Orthorhombic K2TeI2Br2 from first principles

This crystal was derived from K2TeI4 (I4/mmm) by replacing 50% of the I by Br in an ordered pattern, then rearranging the Br and I atoms into a pattern of space group P21/m.

Method
We optimised the atoms and lattice with plane-wave HSE06 in VASP, keeping the symmetry. For comparison we relaxed it with r2SCAN (VASP) and the machine-learned potential PET-OMAD-S.

Computing times, on virtual CPUs of a shared Intel Xeon server
Method | k-points | One run
HSE06 (VASP) | 2×2×2 | 4.1 min on 16 CPUs
r2SCAN (VASP) | 3×3×3 | 4.6 min on 2 CPUs
DSH (VASP) | 2×2×2 | 3.9 min on 12 CPUs
PET-OMAD-S | n/a | under 1 s on 1 CPU
One run is the wall time to compute the 14-atom cell from scratch, at fixed geometry with those k-points, plus any analysis of its bands, orbitals and charges, which differs between methods. One run of DSH (VASP) leaves out the run for its permittivity. Semilocal runs correct the energies, forces and stresses of HSE06 (VASP) for a coarse k-mesh, and a single run's time leaves them out.

Spin-orbit coupling is left out of the properties listed below, though the crystal holds I and Te. The formation energy's elemental references include the Br2 molecule and the I2 molecule. The HSE06 k-mesh is coarse, which can put its gap about 0.05 eV off.

Properties
Property | Method and value
Band gap (eV) | HSE06 gives 2.46, r2SCAN gives 1.74
Formation energy (eV/atom) | HSE06 gives −1.150, r2SCAN gives −1.264, PET-OMAD-S gives −1.112
Volume per atom (Å³) | HSE06 gives 42.13, r2SCAN gives 40.62, PET-OMAD-S gives 38.33
Bulk modulus (GPa) | PET-OMAD-S gives 12

In HSE06 the gap is indirect; the valence edge is mainly Te p and I p. The hybrid DSH in the program VASP disagrees on the band gap, giving 3.49 eV.

Stability
At 0 K, PET-OMAD-S finds no imaginary vibration at the zone centre.

Structure
The crystal is orthorhombic (Pmmn). Its primitive cell in extended XYZ format, in Å:
14
Lattice="-8.096 -0.0017 0 0.0017 -8.1417 0 0 0 8.9476" pbc="T T T"
K -7.703 -4.072 2.237
K -4.44 -0.001 6.711
K -4.44 -0.001 2.237
K -7.703 -4.072 6.711
Te -0.116 0 0
Te -3.932 -4.072 4.474
Br -6.152 -6.146 0
Br -5.989 -6.069 4.474
Br -5.99 -2.075 4.474
Br -6.153 -1.999 0
I -1.94 -2.017 4.474
I -2.107 -2.054 0
I -2.107 -6.088 0
I -1.939 -6.125 4.474